Relaxed structures: Ni11AgZnSb3

A second Ag atom was put on Ni sites at different distances from the first, in Ag-doped Ni12ZnSb3. All runs used one cell of 16 atoms, in which the atoms and the lattice relaxed.

Ni11AgZnSb3 (P4mm), relaxed in r2SCAN:
{"group": "P4mm", "cell": {"a": 3.8, "c": 14.05}, "sites": [["Ag", "1a", 0, 0, 0.2484], ["Ni", "1a", 0, 0, 0.5049], ["Ni", "1a", 0, 0, 0.7548], ["Ni", "1a", 0, 0, 0.9955], ["Ni", "2c", 0, 0.5, 0.1076], ["Ni", "2c", 0, 0.5, 0.3802], ["Ni", "2c", 0, 0.5, 0.6307], ["Ni", "2c", 0, 0.5, 0.8828], ["Sb", "1b", 0.5, 0.5, 0.2339], ["Sb", "1b", 0.5, 0.5, 0.5042], ["Sb", "1b", 0.5, 0.5, 0.7608], ["Zn", "1b", 0.5, 0.5, 0.995]]}

Ni11AgZnSb3 (P4mm), relaxed in PBEsol:
{"group": "P4mm", "cell": {"a": 3.779, "c": 14.041}, "sites": [["Ag", "1a", 0, 0, 0.2482], ["Ni", "1a", 0, 0, 0.5045], ["Ni", "1a", 0, 0, 0.7543], ["Ni", "1a", 0, 0, 0.9959], ["Ni", "2c", 0, 0.5, 0.1085], ["Ni", "2c", 0, 0.5, 0.3798], ["Ni", "2c", 0, 0.5, 0.6303], ["Ni", "2c", 0, 0.5, 0.8825], ["Sb", "1b", 0.5, 0.5, 0.235], ["Sb", "1b", 0.5, 0.5, 0.5041], ["Sb", "1b", 0.5, 0.5, 0.7604], ["Zn", "1b", 0.5, 0.5, 0.9954]]}

Ni11AgZnSb3 (P4mm), relaxed in r2SCAN+rVV10:
{"group": "P4mm", "cell": {"a": 3.786, "c": 13.992}, "sites": [["Ag", "1a", 0, 0, 0.248], ["Ni", "1a", 0, 0, 0.5048], ["Ni", "1a", 0, 0, 0.7549], ["Ni", "1a", 0, 0, 0.9956], ["Ni", "2c", 0, 0.5, 0.1077], ["Ni", "2c", 0, 0.5, 0.3799], ["Ni", "2c", 0, 0.5, 0.6307], ["Ni", "2c", 0, 0.5, 0.8829], ["Sb", "1b", 0.5, 0.5, 0.2344], ["Sb", "1b", 0.5, 0.5, 0.5041], ["Sb", "1b", 0.5, 0.5, 0.7608], ["Zn", "1b", 0.5, 0.5, 0.9952]]}

Ni10Ag2ZnSb3 (Pmm2), close pair, relaxed in r2SCAN:
{"group": "Pmm2", "cell": {"a": 3.807, "b": 3.809, "c": 14.782}, "sites": [["Ag", "1a", 0, 0, 0.2444], ["Ag", "1c", 0.5, 0, 0.3781], ["Ni", "1a", 0, 0, 0.5229], ["Ni", "1a", 0, 0, 0.7596], ["Ni", "1a", 0, 0, 0.9862], ["Ni", "1b", 0, 0.5, 0.0924], ["Ni", "1b", 0, 0.5, 0.4041], ["Ni", "1b", 0, 0.5, 0.6416], ["Ni", "1b", 0, 0.5, 0.8802], ["Ni", "1c", 0.5, 0, 0.0918], ["Ni", "1c", 0.5, 0, 0.6417], ["Ni", "1c", 0.5, 0, 0.8802], ["Sb", "1d", 0.5, 0.5, 0.2049], ["Sb", "1d", 0.5, 0.5, 0.522], ["Sb", "1d", 0.5, 0.5, 0.764], ["Zn", "1d", 0.5, 0.5, 0.9859]]}

Ni10Ag2ZnSb3 (Pmm2), close pair, relaxed in PBEsol:
{"group": "Pmm2", "cell": {"a": 3.789, "b": 3.803, "c": 14.571}, "sites": [["Ag", "1a", 0, 0, 0.241], ["Ag", "1c", 0.5, 0, 0.3769], ["Ni", "1a", 0, 0, 0.5194], ["Ni", "1a", 0, 0, 0.7589], ["Ni", "1a", 0, 0, 0.9888], ["Ni", "1b", 0, 0.5, 0.0965], ["Ni", "1b", 0, 0.5, 0.3965], ["Ni", "1b", 0, 0.5, 0.6398], ["Ni", "1b", 0, 0.5, 0.881], ["Ni", "1c", 0.5, 0, 0.0961], ["Ni", "1c", 0.5, 0, 0.64], ["Ni", "1c", 0.5, 0, 0.881], ["Sb", "1d", 0.5, 0.5, 0.2126], ["Sb", "1d", 0.5, 0.5, 0.5192], ["Sb", "1d", 0.5, 0.5, 0.7637], ["Zn", "1d", 0.5, 0.5, 0.9886]]}

Ni10Ag2ZnSb3 (Pmm2), close pair, relaxed in r2SCAN+rVV10:
{"group": "Pmm2", "cell": {"a": 3.798, "b": 3.807, "c": 14.592}, "sites": [["Ag", "1a", 0, 0, 0.2419], ["Ag", "1c", 0.5, 0, 0.3771], ["Ni", "1a", 0, 0, 0.5209], ["Ni", "1a", 0, 0, 0.7597], ["Ni", "1a", 0, 0, 0.9877], ["Ni", "1b", 0, 0.5, 0.0943], ["Ni", "1b", 0, 0.5, 0.3997], ["Ni", "1b", 0, 0.5, 0.6408], ["Ni", "1b", 0, 0.5, 0.881], ["Ni", "1c", 0.5, 0, 0.0938], ["Ni", "1c", 0.5, 0, 0.641], ["Ni", "1c", 0.5, 0, 0.881], ["Sb", "1d", 0.5, 0.5, 0.2089], ["Sb", "1d", 0.5, 0.5, 0.5206], ["Sb", "1d", 0.5, 0.5, 0.7641], ["Zn", "1d", 0.5, 0.5, 0.9873]]}

Ni10Ag2ZnSb3 (P4mm), middle pair, relaxed in r2SCAN:
{"group": "P4mm", "cell": {"a": 3.827, "c": 14.325}, "sites": [["Ag", "1a", 0, 0, 0.2546], ["Ag", "1a", 0, 0, 0.995], ["Ni", "1a", 0, 0, 0.5052], ["Ni", "1a", 0, 0, 0.7481], ["Ni", "2c", 0, 0.5, 0.1196], ["Ni", "2c", 0, 0.5, 0.3831], ["Ni", "2c", 0, 0.5, 0.6275], ["Ni", "2c", 0, 0.5, 0.8707], ["Sb", "1b", 0.5, 0.5, 0.2432], ["Sb", "1b", 0.5, 0.5, 0.5039], ["Sb", "1b", 0.5, 0.5, 0.7529], ["Zn", "1b", 0.5, 0.5, 0.9952]]}

Ni10Ag2ZnSb3 (P4mm), middle pair, relaxed in PBEsol:
{"group": "P4mm", "cell": {"a": 3.805, "c": 14.295}, "sites": [["Ag", "1a", 0, 0, 0.2539], ["Ag", "1a", 0, 0, 0.9954], ["Ni", "1a", 0, 0, 0.5048], ["Ni", "1a", 0, 0, 0.7482], ["Ni", "2c", 0, 0.5, 0.1198], ["Ni", "2c", 0, 0.5, 0.3825], ["Ni", "2c", 0, 0.5, 0.6273], ["Ni", "2c", 0, 0.5, 0.8712], ["Sb", "1b", 0.5, 0.5, 0.2439], ["Sb", "1b", 0.5, 0.5, 0.5038], ["Sb", "1b", 0.5, 0.5, 0.7529], ["Zn", "1b", 0.5, 0.5, 0.9955]]}

Ni10Ag2ZnSb3 (P4mm), middle pair, relaxed in r2SCAN+rVV10:
{"group": "P4mm", "cell": {"a": 3.811, "c": 14.271}, "sites": [["Ag", "1a", 0, 0, 0.2542], ["Ag", "1a", 0, 0, 0.9952], ["Ni", "1a", 0, 0, 0.505], ["Ni", "1a", 0, 0, 0.7483], ["Ni", "2c", 0, 0.5, 0.1196], ["Ni", "2c", 0, 0.5, 0.3828], ["Ni", "2c", 0, 0.5, 0.6275], ["Ni", "2c", 0, 0.5, 0.871], ["Sb", "1b", 0.5, 0.5, 0.2435], ["Sb", "1b", 0.5, 0.5, 0.5039], ["Sb", "1b", 0.5, 0.5, 0.753], ["Zn", "1b", 0.5, 0.5, 0.9953]]}

Ni10Ag2ZnSb3 (Pmm2), far pair, relaxed in r2SCAN:
{"group": "Pmm2", "cell": {"a": 3.786, "b": 3.85, "c": 14.46}, "sites": [["Ag", "1a", 0, 0, 0.7484], ["Ag", "1c", 0.5, 0, 0.1139], ["Ni", "1a", 0, 0, 0.2573], ["Ni", "1a", 0, 0, 0.4988], ["Ni", "1a", 0, 0, 0.9907], ["Ni", "1b", 0, 0.5, 0.1209], ["Ni", "1b", 0, 0.5, 0.3778], ["Ni", "1b", 0, 0.5, 0.6206], ["Ni", "1b", 0, 0.5, 0.8834], ["Ni", "1c", 0.5, 0, 0.378], ["Ni", "1c", 0.5, 0, 0.6194], ["Ni", "1c", 0.5, 0, 0.8835], ["Sb", "1d", 0.5, 0.5, 0.2539], ["Sb", "1d", 0.5, 0.5, 0.5002], ["Sb", "1d", 0.5, 0.5, 0.7593], ["Zn", "1d", 0.5, 0.5, 0.9937]]}

Ni10Ag2ZnSb3 (Pmm2), far pair, relaxed in PBEsol:
{"group": "Pmm2", "cell": {"a": 3.764, "b": 3.826, "c": 14.424}, "sites": [["Ag", "1a", 0, 0, 0.7487], ["Ag", "1c", 0.5, 0, 0.1145], ["Ni", "1a", 0, 0, 0.2568], ["Ni", "1a", 0, 0, 0.4989], ["Ni", "1a", 0, 0, 0.9914], ["Ni", "1b", 0, 0.5, 0.121], ["Ni", "1b", 0, 0.5, 0.3775], ["Ni", "1b", 0, 0.5, 0.6208], ["Ni", "1b", 0, 0.5, 0.8832], ["Ni", "1c", 0.5, 0, 0.3778], ["Ni", "1c", 0.5, 0, 0.6198], ["Ni", "1c", 0.5, 0, 0.8832], ["Sb", "1d", 0.5, 0.5, 0.2536], ["Sb", "1d", 0.5, 0.5, 0.5001], ["Sb", "1d", 0.5, 0.5, 0.7587], ["Zn", "1d", 0.5, 0.5, 0.9941]]}

Ni10Ag2ZnSb3 (Pmm2), far pair, relaxed in r2SCAN+rVV10:
{"group": "Pmm2", "cell": {"a": 3.771, "b": 3.834, "c": 14.396}, "sites": [["Ag", "1a", 0, 0, 0.7488], ["Ag", "1c", 0.5, 0, 0.1139], ["Ni", "1a", 0, 0, 0.2569], ["Ni", "1a", 0, 0, 0.4989], ["Ni", "1a", 0, 0, 0.9909], ["Ni", "1b", 0, 0.5, 0.1206], ["Ni", "1b", 0, 0.5, 0.3777], ["Ni", "1b", 0, 0.5, 0.6209], ["Ni", "1b", 0, 0.5, 0.8835], ["Ni", "1c", 0.5, 0, 0.3779], ["Ni", "1c", 0.5, 0, 0.6198], ["Ni", "1c", 0.5, 0, 0.8835], ["Sb", "1d", 0.5, 0.5, 0.2537], ["Sb", "1d", 0.5, 0.5, 0.5002], ["Sb", "1d", 0.5, 0.5, 0.759], ["Zn", "1d", 0.5, 0.5, 0.9938]]}
